Relaxed structures: Sn4SSe3

In Sn4SSe3, every Sn atom was replaced by Ge or Pb. Each began in the structure of Sn4SSe3, and the atoms and the lattice relaxed within its symmetry.

Pb4SSe3 (Pm), held on the lattice of Sn4SSe3, relaxed in rev-vdW-DF2 (VASP):
{"group": "Pm", "cell": {"a": 4.446, "b": 4.151, "c": 11.581, "beta": 90.06}, "sites": [["Pb", "1a", 0.2342, 0, 0.375], ["Pb", "1a", 0.2453, 0, 0.875], ["Pb", "1b", 0.7512, 0.5, 0.1299], ["Pb", "1b", 0.7513, 0.5, 0.6201], ["S", "1b", 0.7533, 0.5, 0.375], ["Se", "1a", 0.2573, 0, 0.6243], ["Se", "1a", 0.2573, 0, 0.1257], ["Se", "1b", 0.7502, 0.5, 0.875]]}
